Relaxed structures: Hf2N2O

In Hf2N2O, one N atom in 10 was replaced by P or Se. All runs used one cell of 25 atoms, in which the atoms and the lattice relaxed.

Hf2N2O (I4/mmm), relaxed in r2SCAN (VASP):
{"group": "I4/mmm", "cell": {"a": 3.98, "c": 10.821}, "sites": [["Hf", "4e", 0, 0, 0.179], ["N", "4d", 0, 0.5, 0.25], ["O", "2a", 0, 0, 0]]}

Hf2N2O (I4/mmm), relaxed in TM (VASP):
{"group": "I4/mmm", "cell": {"a": 3.98, "c": 10.832}, "sites": [["Hf", "4e", 0, 0, 0.1794], ["N", "4d", 0, 0.5, 0.25], ["O", "2a", 0, 0, 0]]}

P substituting for N in Hf2N2O (I4/mmm), 1 in 10, relaxed in r2SCAN (VASP):
{"group": "I-4", "cell": {"a": 9.112, "c": 10.824}, "sites": [["Hf", "4f", 0, 0.5, 0.5723], ["Hf", "8g", 0.0992, 0.2017, 0.068], ["Hf", "8g", 0.1084, 0.2216, 0.4248], ["N", "2a", 0, 0, 0], ["N", "8g", 0.0962, 0.7029, 0.9943], ["N", "8g", 0.1017, 0.6945, 0.5026], ["O", "2d", 0, 0.5, 0.75], ["O", "8g", 0.1035, 0.2227, 0.2462], ["P", "2b", 0, 0, 0.5]]}

P substituting for N in Hf2N2O (I4/mmm), 1 in 10, relaxed in PBEsol (VASP):
{"group": "I-4", "cell": {"a": 9.075, "c": 10.818}, "sites": [["Hf", "4e", 0, 0, 0.1778], ["Hf", "8g", 0.0995, 0.2985, 0.318], ["Hf", "8g", 0.1084, 0.2783, 0.6748], ["N", "2c", 0, 0.5, 0.25], ["N", "8g", 0.0957, 0.7971, 0.2441], ["N", "8g", 0.1017, 0.8048, 0.7526], ["O", "2a", 0, 0, 0], ["O", "8g", 0.1034, 0.2777, 0.4962], ["P", "2d", 0, 0.5, 0.75]]}

P substituting for N in Hf2N2O (I4/mmm), 1 in 10, relaxed in TM (VASP):
{"group": "I-4", "cell": {"a": 9.109, "c": 10.826}, "sites": [["Hf", "4e", 0, 0, 0.178], ["Hf", "8g", 0.0991, 0.2982, 0.3177], ["Hf", "8g", 0.1083, 0.2782, 0.6754], ["N", "2c", 0, 0.5, 0.25], ["N", "8g", 0.0961, 0.797, 0.2434], ["N", "8g", 0.1017, 0.8052, 0.7527], ["O", "2a", 0, 0, 0], ["O", "8g", 0.103, 0.2761, 0.4963], ["P", "2d", 0, 0.5, 0.75]]}

Se substituting for N in Hf2N2O (I4/mmm), 1 in 10, relaxed in r2SCAN (VASP):
{"group": "I-4", "cell": {"a": 9.209, "c": 10.692}, "sites": [["Hf", "4e", 0, 0, 0.18], ["Hf", "8g", 0.1001, 0.2989, 0.3141], ["Hf", "8g", 0.1115, 0.2723, 0.6749], ["N", "2c", 0, 0.5, 0.25], ["N", "8g", 0.0931, 0.7976, 0.2466], ["N", "8g", 0.1017, 0.8017, 0.7546], ["O", "2a", 0, 0, 0], ["O", "8g", 0.1051, 0.2761, 0.4948], ["Se", "2d", 0, 0.5, 0.75]]}

Se substituting for N in Hf2N2O (I4/mmm), 1 in 10, relaxed in PBEsol (VASP):
{"group": "I-4", "cell": {"a": 9.17, "c": 10.688}, "sites": [["Hf", "4e", 0, 0, 0.3199], ["Hf", "8g", 0.1005, 0.7009, 0.814], ["Hf", "8g", 0.1113, 0.7278, 0.1747], ["N", "2d", 0, 0.5, 0.75], ["N", "8g", 0.0926, 0.2023, 0.7463], ["N", "8g", 0.1016, 0.199, 0.2547], ["O", "2b", 0, 0, 0.5], ["O", "8g", 0.1051, 0.724, 0.9946], ["Se", "2c", 0, 0.5, 0.25]]}

Se substituting for N in Hf2N2O (I4/mmm), 1 in 10, relaxed in TM (VASP):
{"group": "I-4", "cell": {"a": 9.206, "c": 10.695}, "sites": [["Hf", "4f", 0, 0.5, 0.5697], ["Hf", "8g", 0.1002, 0.7988, 0.4364], ["Hf", "8g", 0.1112, 0.7718, 0.0748], ["N", "2b", 0, 0, 0.5], ["N", "8g", 0.0928, 0.2975, 0.5044], ["N", "8g", 0.1017, 0.3012, 0.9951], ["O", "2d", 0, 0.5, 0.75], ["O", "8g", 0.1045, 0.7746, 0.2553], ["Se", "2a", 0, 0, 0]]}
